CrMnGa (I4mm)

CrMnGa was modelled from VMnGa (I4mm) by replacing V by Hf, then replacing Hf by Cr.

How was it computed?
Our DFT code relaxed the cell in r2SCAN, with our DFT code's soft PAW datasets, plane waves to 500 eV, Gaussian smearing of 0.1 eV. A copy was also relaxed with the hybrid HSE06 (our DFT code) and PBEsol (our DFT code).

Computing times, on virtual CPUs of a shared AMD EPYC server
Method | k-points | One run
r2SCAN (our DFT code) | 11×11×11 | 37 s on 1 CPU
PBEsol (our DFT code) | 11×11×11 | 34 s on 1 CPU
r2SCAN+SOC (VASP) | 11×11×11 | not given
SCAN (VASP) | 11×11×11 | not given
mTASK (VASP) | 11×11×11 | not given
HSE06 (our DFT code) | 10×10×10 | 1.7 min on 2 CPUs
HSEsol (our DFT code) | 10×10×10 | 81 s on 2 CPUs
RPA@PBEsol (VASP) | n/a | not given
One run is the wall time to compute the 3-atom cell from scratch, at fixed geometry with those k-points, plus any analysis of its bands, orbitals and charges, which differs between methods. The RPA's time for a cell covers about twenty starts of its program, on the primitive cell and several k-meshes, which count as one run.

The properties listed below are for a state with no moment on Cr or Mn. The formation energy's elemental references include antiferromagnetic fcc Mn. HSE06 tends to make a metal's bands too wide and its moments too large, so a GGA is often nearer to measurement. The density of states is a broadened average over interpolated bands, and can be 20% or more from the value at the Fermi level itself. A review of the runs doubts the formation energy from r2SCAN (our DFT code), r2SCAN+SOC (VASP), SCAN (VASP), mTASK (VASP) and HSE06 (our DFT code), as a missing or small moment may come from starting with too little spin, or none.

Where are the atoms?
The crystal is tetragonal (I4mm). Its primitive cell in fractional coordinates:
a, b, c = 2.866, 2.866, 4.759 Å; α, β, γ = 107.52°, 72.48°, 90°
Cr 0.0017 0.9983 0.9966
Mn 0.363 0.637 0.2739
Ga 0.6849 0.3151 0.6303

What does the calculation predict?
Formation energy (eV/atom): r2SCAN gives 0.132, HSE06 gives 0.887, PBEsol gives −0.130
Volume per atom (Å³): r2SCAN gives 11.79, HSE06 gives 11.69, PBEsol gives 11.65
Bulk modulus (GPa): r2SCAN gives 221, HSE06 gives 221, PBEsol gives 223
Density of states at E_F (states/eV per atom): r2SCAN gives 0.58, HSE06 gives 0.45, PBEsol gives 0.57
Shear modulus (GPa): r2SCAN gives 120, HSE06 gives 126, PBEsol gives 117
Debye temperature from elasticity (K): r2SCAN gives 553, HSE06 gives 566, PBEsol gives 547

It has no band gap in r2SCAN, and the states at the Fermi level are mainly Cr d and Mn d. It has none in HSE06 or HSEsol either.

What is known of its stability?
At 0 K, PBEsol finds no imaginary vibration at the zone centre. In r2SCAN it is unstable against its elements. The RPA's numerical error is about 5 meV per atom in a crystal with a clear gap and 15 in one without (40 in a magnetic metal), or at times three times that, so it doesn't resolve smaller differences. Its formation energies count from magnetic elements whose own energies can be 0.1 to 0.2 eV per atom off. In RPA@PBEsol (VASP), at the r2SCAN geometry and so with some strain energy, this crystal's formation energy from the elements is −0.117 eV/atom.